Relaxed structures: Bi4PO4I

In Bi4PO4I, every Bi atom was replaced by Y, In or Sb. Each began in the structure of Bi4PO4I, and the atoms and the lattice relaxed within its symmetry.

Y4PO4I (C2/m), unstable to distortion according to a learned potential, relaxed in PBEsol:
{"group": "C2/m", "cell": {"a": 12.532, "b": 3.821, "c": 7.731, "beta": 106.11}, "sites": [["I", "2a", 0, 0, 0], ["O", "4i", 0.2373, 0.5, 0.1237], ["O", "4i", 0.2394, 0, 0.375], ["P", "2c", 0, 0, 0.5], ["Y", "4i", 0.1487, 0.5, 0.3551], ["Y", "4i", 0.169, 0.5, 0.8215]]}

In4PO4I (C2/m), unstable to distortion according to a learned potential, relaxed in PBEsol:
{"group": "C2/m", "cell": {"a": 13.023, "b": 3.66, "c": 8.272, "beta": 107.11}, "sites": [["I", "2a", 0, 0, 0], ["In", "4i", 0.1552, 0.5, 0.5689], ["In", "4i", 0.1885, 0.5, 0.1062], ["O", "4i", 0.2187, 0.5, 0.8605], ["O", "4i", 0.2365, 0.5, 0.3716], ["P", "2c", 0, 0, 0.5]]}

Sb4PO4I (C2/m), unstable to distortion according to a learned potential, relaxed in PBEsol:
{"group": "C2/m", "cell": {"a": 12.323, "b": 3.737, "c": 8.09, "beta": 105.96}, "sites": [["I", "2a", 0, 0, 0], ["O", "4i", 0.2455, 0.5, 0.1084], ["O", "4i", 0.249, 0.5, 0.623], ["P", "2c", 0, 0, 0.5], ["Sb", "4i", 0.1258, 0.5, 0.3876], ["Sb", "4i", 0.1664, 0.5, 0.835]]}

In4PO4I (C2/m), held on the lattice of Bi4PO4I, relaxed in r2SCAN:
{"group": "C2/m", "cell": {"a": 12.864, "b": 3.88, "c": 8.309, "beta": 104.06}, "sites": [["I", "2a", 0, 0, 0], ["In", "4i", 0.1385, 0.5, 0.405], ["In", "4i", 0.2113, 0.5, 0.8422], ["O", "4i", 0.2269, 0, 0.3739], ["O", "4i", 0.2388, 0.5, 0.1133], ["P", "2c", 0, 0, 0.5]]}

In4PO4I (C2/m), held on the lattice of Bi4PO4I, relaxed in PBEsol:
{"group": "C2/m", "cell": {"a": 12.704, "b": 3.859, "c": 8.152, "beta": 105.2}, "sites": [["I", "2a", 0, 0, 0], ["In", "4i", 0.1433, 0.5, 0.3813], ["In", "4i", 0.1936, 0.5, 0.8379], ["O", "4i", 0.2312, 0, 0.3717], ["O", "4i", 0.2374, 0.5, 0.1191], ["P", "2c", 0, 0, 0.5]]}
